Computed properties of Mg3SnS4 (P4/mmm)

This crystal was derived from Pb3SnS4 (P4/mmm) by replacing Pb by Mg.

Structure relaxed by r2SCAN in our DFT code. Relaxed separately: PBEsol (VASP), the machine-learned potential PET-OMAD-S and the hybrid HSE06 (our DFT code).

Computing times, on virtual CPUs of a shared AMD EPYC server
Method | k-points | One run
r2SCAN (our DFT code) | 10×10×4 | 52 s on 1 CPU
r2SCAN (VASP) | 10×10×4 | not given
PBEsol (VASP) | 10×10×4 | not given
HSE06 (our DFT code) | 10×10×4 | 52 s on 8 CPUs
HISS (our DFT code) | 10×10×4 | 53 s on 8 CPUs
PET-OMAD-S | n/a | under 1 s on 1 CPU
One run is the wall time to compute the 8-atom cell from scratch, at fixed geometry with those k-points, plus any analysis of its bands, orbitals and charges, which differs between methods.

The formation energy's elemental references include the S8 molecule. HSE06 tends to make a metal's bands too wide and its moments too large, so a GGA is often nearer to measurement. The density of states is a broadened average over interpolated bands, and can be 20% or more from the value at the Fermi level itself.

The crystal is tetragonal (P4/mmm). Its primitive cell in extended XYZ format, in Å:
8
Lattice="3.8369 0 0 0 3.8369 0 0 0 10.6878" pbc="T T T"
S 1.918 1.918 0
S 1.918 1.918 5.344
S 0 0 2.53
S 0 0 8.158
Sn 0 0 5.344
Mg 0 0 0
Mg 1.918 1.918 2.566
Mg 1.918 1.918 8.121

Property | r2SCAN | PBEsol | PET-OMAD-S | HSE06
Formation energy (eV/atom) | −1.283 | −1.151 | −1.169 | −1.191
Volume per atom (Å³) | 19.67 | 19.26 | 19.23 | 19.62
Bulk modulus (GPa) | n/a | 71 | 68 | 69
Density of states at E_F (states/eV per atom) | 0.02 | 0.02 | n/a | n/a
Shear modulus (GPa) | n/a | 43 | 40 | 43
Debye temperature from elasticity (K) | n/a | 434 | 422 | 438
Highest phonon at Γ (cm⁻¹) | n/a | 306 | 297 | 318

It has no band gap in r2SCAN.

At 0 K, PBEsol finds no imaginary vibration at the zone centre.